Relaxed structures: Fe4N

In Fe4N, every Fe atom was replaced by Cr, Co or Ru. Each began in the structure of Fe4N, and the atoms and the lattice relaxed within its symmetry.

Ru4N (Pm-3m), unstable to distortion according to a learned potential, relaxed in PBEsol:
{"group": "Pm-3m", "cell": {"a": 3.943}, "sites": [["N", "1b", 0.5, 0.5, 0.5], ["Ru", "1a", 0, 0, 0], ["Ru", "3c", 0, 0.5, 0.5]]}

Ru4N (Pm-3m), held on the lattice of Fe4N, relaxed in PBEsol:
{"group": "Pm-3m", "cell": {"a": 3.689}, "sites": [["N", "1b", 0.5, 0.5, 0.5], ["Ru", "1a", 0, 0, 0], ["Ru", "3c", 0, 0.5, 0.5]]}
